Relaxed structures: PbZrBr6

Biaxial strain was applied to a sheet of PbZrBr6 in its plane. Positive strain is tensile. Only the atoms relaxed in the strained cells.

A sheet of PbZrBr6, relaxed in r2SCAN (VASP):
8
Lattice="7.302 0 0 -3.651 6.3237 0 0 0 16.1066" pbc="T T F"
Br 2.576 0.255 6.504
Br 5.793 2.104 6.504
Br 2.583 3.965 6.504
Pb 0 0 8.053
Zr 3.651 2.108 8.053
Br 4.726 0.255 9.603
Br 1.509 2.104 9.603
Br 4.719 3.965 9.603

A sheet of PbZrBr6, relaxed in PBEsol (Quantum ESPRESSO):
8
Lattice="7.233 0 0 -3.6165 6.2639 0 0 0 16.1066" pbc="T T F"
Br 2.543 0.254 6.514
Br 5.742 2.075 6.514
Br 2.565 3.935 6.514
Pb 0 0 8.053
Zr 3.616 2.088 8.053
Br 4.69 0.254 9.592
Br 1.491 2.075 9.592
Br 4.668 3.935 9.592

A sheet of PbZrBr6, relaxed in LDA (GPAW):
8
Lattice="7.0235 0 0 -3.5117 6.0825 0 0 0 16.1066" pbc="T T F"
Br 2.51 0.17 6.529
Br 5.621 2.089 6.529
Br 2.404 3.823 6.529
Pb 0 0 8.053
Zr 3.512 2.027 8.053
Br 4.513 0.17 9.577
Br 1.403 2.089 9.577
Br 4.619 3.823 9.577

A sheet of PbZrBr6, -3% biaxial strain in its plane, relaxed in r2SCAN (VASP):
8
Lattice="7.0824 0 0 -3.5412 6.1336 0 0 0 16.1066" pbc="T T F"
Br 2.543 0.17 6.485
Br 5.664 2.117 6.485
Br 2.418 3.846 6.485
Pb 0 0 8.053
Zr 3.541 2.045 8.053
Br 4.54 0.17 9.621
Br 1.419 2.117 9.621
Br 4.665 3.846 9.621

A sheet of PbZrBr6, -3% biaxial strain in its plane, relaxed in PBEsol (Quantum ESPRESSO):
8
Lattice="7.0127 0 0 -3.5064 6.0732 0 0 0 16.1066" pbc="T T F"
Br 2.515 0.164 6.497
Br 5.613 2.096 6.497
Br 2.391 3.813 6.497
Pb 0 0 8.053
Zr 3.506 2.024 8.053
Br 4.498 0.164 9.61
Br 1.399 2.096 9.61
Br 4.622 3.813 9.61

A sheet of PbZrBr6, -3% biaxial strain in its plane, relaxed in LDA (GPAW):
8
Lattice="6.8126 0 0 -3.4063 5.8999 0 0 0 16.1066" pbc="T T F"
Br 2.483 0.091 6.507
Br 5.492 2.105 6.507
Br 2.244 3.704 6.507
Pb 0 0 8.053
Zr 3.406 1.967 8.053
Br 4.329 0.091 9.599
Br 1.32 2.105 9.599
Br 4.569 3.704 9.599

A sheet of PbZrBr6, -1.5% biaxial strain in its plane, relaxed in r2SCAN (VASP):
8
Lattice="7.192 0 0 -3.596 6.2284 0 0 0 16.1066" pbc="T T F"
Br 2.56 0.211 6.496
Br 5.729 2.111 6.496
Br 2.499 3.906 6.496
Pb 0 0 8.053
Zr 3.596 2.076 8.053
Br 4.632 0.211 9.611
Br 1.463 2.111 9.611
Br 4.693 3.906 9.611

A sheet of PbZrBr6, -1.5% biaxial strain in its plane, relaxed in PBEsol (Quantum ESPRESSO):
8
Lattice="7.1212 0 0 -3.5606 6.1671 0 0 0 16.1066" pbc="T T F"
Br 2.529 0.207 6.507
Br 5.678 2.087 6.507
Br 2.475 3.874 6.507
Pb 0 0 8.053
Zr 3.561 2.056 8.053
Br 4.592 0.207 9.6
Br 1.443 2.087 9.6
Br 4.646 3.874 9.6

A sheet of PbZrBr6, -1.5% biaxial strain in its plane, relaxed in LDA (GPAW):
8
Lattice="6.918 0 0 -3.459 5.9912 0 0 0 16.1066" pbc="T T F"
Br 2.497 0.129 6.52
Br 5.558 2.098 6.52
Br 2.322 3.764 6.52
Pb 0 0 8.053
Zr 3.459 1.997 8.053
Br 4.421 0.129 9.587
Br 1.36 2.098 9.587
Br 4.596 3.764 9.587

A sheet of PbZrBr6, +1.5% biaxial strain in its plane, relaxed in r2SCAN (VASP):
8
Lattice="7.411 0 0 -3.7055 6.4181 0 0 0 16.1066" pbc="T T F"
Br 2.593 0.299 6.511
Br 5.856 2.096 6.511
Br 2.668 4.023 6.511
Pb 0 0 8.053
Zr 3.706 2.139 8.053
Br 4.818 0.299 9.595
Br 1.555 2.096 9.595
Br 4.743 4.023 9.595

A sheet of PbZrBr6, +1.5% biaxial strain in its plane, relaxed in PBEsol (Quantum ESPRESSO):
8
Lattice="7.3381 0 0 -3.669 6.355 0 0 0 16.1066" pbc="T T F"
Br 2.556 0.3 6.519
Br 5.8 2.064 6.519
Br 2.651 3.991 6.519
Pb 0 0 8.053
Zr 3.669 2.118 8.053
Br 4.782 0.3 9.587
Br 1.538 2.064 9.587
Br 4.688 3.991 9.587

A sheet of PbZrBr6, +1.5% biaxial strain in its plane, relaxed in LDA (GPAW):
8
Lattice="7.1287 0 0 -3.5643 6.1736 0 0 0 16.1066" pbc="T T F"
Br 2.522 0.215 6.537
Br 5.682 2.077 6.537
Br 2.489 3.882 6.537
Pb 0 0 8.053
Zr 3.564 2.058 8.053
Br 4.606 0.215 9.569
Br 1.447 2.077 9.569
Br 4.64 3.882 9.569

A sheet of PbZrBr6, +3% biaxial strain in its plane, relaxed in r2SCAN (VASP):
8
Lattice="7.5205 0 0 -3.7603 6.513 0 0 0 16.1066" pbc="T T F"
Br 2.61 0.345 6.517
Br 5.917 2.088 6.517
Br 2.754 4.08 6.517
Pb 0 0 8.053
Zr 3.76 2.171 8.053
Br 4.91 0.345 9.59
Br 1.604 2.088 9.59
Br 4.767 4.08 9.59

A sheet of PbZrBr6, +3% biaxial strain in its plane, relaxed in PBEsol (Quantum ESPRESSO):
8
Lattice="7.4465 0 0 -3.7233 6.4489 0 0 0 16.1066" pbc="T T F"
Br 2.571 0.349 6.523
Br 5.859 2.052 6.523
Br 2.74 4.048 6.523
Pb 0 0 8.053
Zr 3.723 2.15 8.053
Br 4.876 0.349 9.583
Br 1.588 2.052 9.583
Br 4.706 4.048 9.583

A sheet of PbZrBr6, +3% biaxial strain in its plane, relaxed in LDA (GPAW):
8
Lattice="7.234 0 0 -3.617 6.2649 0 0 0 16.1066" pbc="T T F"
Br 2.534 0.262 6.543
Br 5.74 2.064 6.543
Br 2.577 3.94 6.543
Pb 0 0 8.053
Zr 3.617 2.088 8.053
Br 4.7 0.262 9.564
Br 1.494 2.064 9.564
Br 4.657 3.94 9.564
